Relaxed structures: RuRhNi2Al4

In RuRhNi2Al4, one Ru atom in 4 was replaced by Co, Cu or Ag. All runs used one cell of 32 atoms, in which the atoms and the lattice relaxed.

RuRhNi2Al4 (P4/mmm), relaxed in r2SCAN:
{"group": "P4/mmm", "cell": {"a": 4.147, "c": 5.836}, "sites": [["Al", "4i", 0, 0.5, 0.2505], ["Ni", "1a", 0, 0, 0], ["Ni", "1d", 0.5, 0.5, 0.5], ["Rh", "1c", 0.5, 0.5, 0], ["Ru", "1b", 0, 0, 0.5]]}

RuRhNi2Al4 (P4/mmm), relaxed in PBEsol:
{"group": "P4/mmm", "cell": {"a": 4.146, "c": 5.819}, "sites": [["Al", "4i", 0, 0.5, 0.2507], ["Ni", "1a", 0, 0, 0], ["Ni", "1d", 0.5, 0.5, 0.5], ["Rh", "1c", 0.5, 0.5, 0], ["Ru", "1b", 0, 0, 0.5]]}

Co substituting for Ru in RuRhNi2Al4 (P4/mmm), 1 in 4, spin-polarized, relaxed in r2SCAN:
{"group": "I4/mmm", "cell": {"a": 8.258, "c": 11.703}, "sites": [["Al", "16n", 0, 0.2464, 0.3772], ["Al", "16n", 0, 0.2501, 0.1246], ["Co", "2b", 0, 0, 0.5], ["Ni", "4d", 0, 0.5, 0.25], ["Ni", "4e", 0, 0, 0.2499], ["Ni", "8h", 0.2499, 0.2499, 0.5], ["Rh", "8f", 0.25, 0.25, 0.25], ["Ru", "2a", 0, 0, 0], ["Ru", "4c", 0, 0.5, 0]]}

Co substituting for Ru in RuRhNi2Al4 (P4/mmm), 1 in 4, spin-polarized, relaxed in PBEsol:
{"group": "I4/mmm", "cell": {"a": 8.232, "c": 11.707}, "sites": [["Al", "16n", 0, 0.2455, 0.3776], ["Al", "16n", 0, 0.2502, 0.1247], ["Co", "2b", 0, 0, 0.5], ["Ni", "4d", 0, 0.5, 0.25], ["Ni", "4e", 0, 0, 0.2497], ["Ni", "8h", 0.2496, 0.2496, 0.5], ["Rh", "8f", 0.25, 0.25, 0.25], ["Ru", "2a", 0, 0, 0], ["Ru", "4c", 0, 0.5, 0]]}

Cu substituting for Ru in RuRhNi2Al4 (P4/mmm), 1 in 4, relaxed in r2SCAN:
{"group": "I4/mmm", "cell": {"a": 8.254, "c": 11.769}, "sites": [["Al", "16n", 0, 0.2485, 0.3758], ["Al", "16n", 0, 0.2493, 0.1242], ["Cu", "2b", 0, 0, 0.5], ["Ni", "4d", 0, 0.5, 0.25], ["Ni", "4e", 0, 0, 0.2484], ["Ni", "8h", 0.2498, 0.2498, 0], ["Rh", "8f", 0.25, 0.25, 0.25], ["Ru", "2a", 0, 0, 0], ["Ru", "4c", 0, 0.5, 0]]}

Cu substituting for Ru in RuRhNi2Al4 (P4/mmm), 1 in 4, relaxed in PBEsol:
{"group": "I4/mmm", "cell": {"a": 8.244, "c": 11.757}, "sites": [["Al", "16n", 0, 0.2485, 0.3758], ["Al", "16n", 0, 0.2494, 0.1242], ["Cu", "2b", 0, 0, 0.5], ["Ni", "4d", 0, 0.5, 0.25], ["Ni", "4e", 0, 0, 0.2483], ["Ni", "8h", 0.2499, 0.2499, 0], ["Rh", "8f", 0.25, 0.25, 0.25], ["Ru", "2a", 0, 0, 0], ["Ru", "4c", 0, 0.5, 0]]}

Ag substituting for Ru in RuRhNi2Al4 (P4/mmm), 1 in 4, relaxed in r2SCAN:
{"group": "I4/mmm", "cell": {"a": 8.294, "c": 11.836}, "sites": [["Ag", "2b", 0, 0, 0.5], ["Al", "16n", 0, 0.2484, 0.1237], ["Al", "16n", 0, 0.2555, 0.3719], ["Ni", "4d", 0, 0.5, 0.25], ["Ni", "4e", 0, 0, 0.2473], ["Ni", "8h", 0.2493, 0.2493, 0], ["Rh", "8f", 0.25, 0.25, 0.25], ["Ru", "2a", 0, 0, 0], ["Ru", "4c", 0, 0.5, 0]]}

Ag substituting for Ru in RuRhNi2Al4 (P4/mmm), 1 in 4, relaxed in PBEsol:
{"group": "I4/mmm", "cell": {"a": 8.279, "c": 11.831}, "sites": [["Ag", "2b", 0, 0, 0.5], ["Al", "16n", 0, 0.2485, 0.1237], ["Al", "16n", 0, 0.2553, 0.372], ["Ni", "4d", 0, 0.5, 0.25], ["Ni", "4e", 0, 0, 0.2473], ["Ni", "8h", 0.2495, 0.2495, 0], ["Rh", "8f", 0.25, 0.25, 0.25], ["Ru", "2a", 0, 0, 0], ["Ru", "4c", 0, 0.5, 0]]}
